Relaxed structures: Nb2Co2CuAg

Shear strain was applied to Nb2Co2CuAg between [100] and [010]. The strain is the decrease of the right angle between them, in hundredths of a radian. Indices refer to the conventional cell of the ordered crystal (Pmma). Only the atoms relaxed in the strained cells.

Nb2Co2CuAg (Pmma), spin-polarized, unstable to distortion according to a learned potential, relaxed in PBEsol:
{"group": "Pmma", "cell": {"a": 4.981, "b": 4.896, "c": 6.788}, "sites": [["Ag", "2d", 0, 0.5, 0.5], ["Co", "4k", 0.25, 0.2442, 0.7623], ["Cu", "2a", 0, 0, 0], ["Nb", "2e", 0.25, 0, 0.3659], ["Nb", "2f", 0.25, 0.5, 0.0962]]}

Nb2Co2CuAg (Pmma), +1.5% shear strain between [100] and [010], spin-polarized, relaxed in PBEsol:
{"group": "P2/c", "cell": {"a": 4.896, "b": 6.788, "c": 4.982, "beta": 90.86}, "sites": [["Ag", "2d", 0.5, 0, 0], ["Co", "4g", 0.2442, 0.2623, 0.7498], ["Cu", "2c", 0, 0.5, 0], ["Nb", "2e", 0, 0.1342, 0.25], ["Nb", "2f", 0.5, 0.4038, 0.25]]}

Nb2Co2CuAg (Pmma), +3% shear strain between [100] and [010], spin-polarized, relaxed in PBEsol:
{"group": "P2/c", "cell": {"a": 4.896, "b": 6.788, "c": 4.982, "beta": 91.72}, "sites": [["Ag", "2d", 0.5, 0, 0], ["Co", "4g", 0.2442, 0.2624, 0.7497], ["Cu", "2c", 0, 0.5, 0], ["Nb", "2e", 0, 0.1342, 0.25], ["Nb", "2f", 0.5, 0.4034, 0.25]]}

Nb2Co2CuAg (Pmma), +4.5% shear strain between [100] and [010], spin-polarized, relaxed in PBEsol:
{"group": "P2/c", "cell": {"a": 4.897, "b": 6.788, "c": 4.983, "beta": 92.58}, "sites": [["Ag", "2d", 0.5, 0, 0], ["Co", "4g", 0.2443, 0.2624, 0.7497], ["Cu", "2c", 0, 0.5, 0], ["Nb", "2e", 0, 0.1344, 0.25], ["Nb", "2f", 0.5, 0.4028, 0.25]]}
